CsCaIBr2 (P4/mmm)

CsCaIBr2 was derived from CsPbCl3 (Pm-3m) by replacing 33.3% of the Cl by I in an ordered pattern, then replacing Cl by Br, then replacing Pb by Ca.

How was it computed?
VASP relaxed the cell in r2SCAN, with PBE PAW potentials (Ca_sv, Br, I, Cs_sv), a 500 eV cutoff, Gaussian smearing of 0.1 eV. That geometry also served for the hybrid HSE06 (VASP). A copy was also relaxed with PBE (VASP).

Computing times, on virtual CPUs of a shared server
Method | k-points | One run
r2SCAN (VASP) | 6×6×6 | not given
r2SCAN (GPAW) | 6×6×6 | 2.1 min on 4 CPUs
PBE (VASP) | 6×6×6 | not given
r2SCAN+D3(BJ) (GPAW) | 6×6×6 | 5.4 min on 2 CPUs
HSE06 (VASP) | 3×3×3 | not given
One run is the wall time to compute the 5-atom cell from scratch, at fixed geometry with those k-points, plus any analysis of its bands, orbitals and charges, which differs between methods.

A machine-learned potential finds that this structure, once disturbed, distorts and gains at least 8 meV per atom. The HSE06 k-mesh misses a band edge, which was reached by a step of 0.16 eV along the r2SCAN bands. Spin-orbit coupling is left out of the properties listed below, though the crystal holds I. The formation energy's elemental references include the Br2 molecule and the I2 molecule.

What does the calculation predict?
Property | r2SCAN | HSE06 | PBE
Band gap (eV) | 4.81 | 5.27 | 4.12
Formation energy (eV/atom) | −2.231 | n/a | −1.953
Volume per atom (Å³) | 40.61 | n/a | 41.72
Bulk modulus (GPa) | n/a | n/a | 18

In r2SCAN the gap is indirect; the valence edge is mainly I p and Br p; the conduction edge is mainly Ca d.

What is known of its stability?
At 0 K, PBE finds a vibration that is very soft or unstable.

Where are the atoms?
data_CsCaIBr2
_symmetry_space_group_name_H-M 'P4/mmm'
_symmetry_Int_Tables_number 123
_cell_length_a 5.719
_cell_length_b 5.719
_cell_length_c 6.208
_cell_angle_alpha 90
_cell_angle_beta 90
_cell_angle_gamma 90
loop_
_atom_site_label
_atom_site_fract_x
_atom_site_fract_y
_atom_site_fract_z
I1 0.5 0.5 0
Br1 0 0.5 0.5
Cs1 0 0 0
Ca1 0.5 0.5 0.5